Orthorhombic Sc3AlIn2N6 from first principles

This crystal was derived from ScInN2 (Pmm2; itself made from ScN by substitution) by replacing 33.3% of the In by Al in an ordered pattern.

Method
VASP relaxed the cell in PBEsol, with PBE PAW potentials (N, Al, Sc_sv, In_d), a 520 eV cutoff, Gaussian smearing of 0.02 eV. That geometry also served for G0W0@PBE (VASP). A copy was also relaxed with the machine-learned potential SevenNet-l3i5.

Computing times, on virtual CPUs of a shared Intel Xeon server
Method | k-points | One run
PBEsol (VASP) | 8×6×3 | 3 min on 1 CPU
r2SCAN (VASP) | 8×6×3 | 4.6 min on 2 CPUs
HSEsol (VASP) | 4×3×2 | 7.3 min on 4 CPUs
G0W0@PBE (VASP) | 4×3×1 | 10 min on 16 CPUs
SevenNet-l3i5 | n/a | under 1 s on 1 CPU
One run is the wall time to compute the 12-atom cell from scratch, at fixed geometry with those k-points, plus any analysis of its bands, orbitals and charges, which differs between methods.

The G0W0@PBE gap is rough, as its k-mesh is coarse.

Properties
Method | Band gap (eV) | Formation energy (eV/atom) | Volume per atom (Å³) | Harmonic-mean electron mass (m_e)
PBEsol | 1.03 | −1.119 | 11.26 | 0.442
G0W0@PBE | 2.32 | n/a | n/a | n/a
SevenNet-l3i5 | n/a | −0.988 | 11.64 | n/a

In PBEsol the gap is direct; the valence edge is mainly N p; the conduction edge is mainly Sc d.

Stability
At 0 K, PBEsol finds it unstable, with imaginary vibration at the zone centre (down to 158i cm⁻¹).

Structure
{"space_group": "Pmm2 (No. 25)", "abc_angstrom": [3.162, 4.527, 9.439], "angles": [90, 90, 90], "sites": [["N", "1b", 0, 0.5, 0.005], ["N", "1c", 0.5, 0, 0.1577], ["N", "1b", 0, 0.5, 0.321], ["N", "1c", 0.5, 0, 0.5021], ["N", "1b", 0, 0.5, 0.667], ["N", "1c", 0.5, 0, 0.8521], ["Sc", "1d", 0.5, 0.5, 0.1594], ["Sc", "1a", 0, 0, 0.3271], ["Sc", "1a", 0, 0, 0.6719], ["Al", "1a", 0, 0, 0.0039], ["In", "1d", 0.5, 0.5, 0.4947], ["In", "1d", 0.5, 0.5, 0.8381]]}